Relaxed structures: In3PAs2

In In3PAs2, every In atom was replaced by Al or Ga. Each began in the structure of In3PAs2, and the atoms and the lattice relaxed within its symmetry.

Ga3PAs2 (I-4m2), held on the lattice of In3PAs2, relaxed in PBE (VASP):
{"group": "I-4m2", "cell": {"a": 4.326, "c": 18.308}, "sites": [["As", "4e", 0, 0, 0.1647], ["Ga", "2c", 0, 0.5, 0.25], ["Ga", "4f", 0, 0.5, 0.5795], ["P", "2b", 0, 0, 0.5]]}
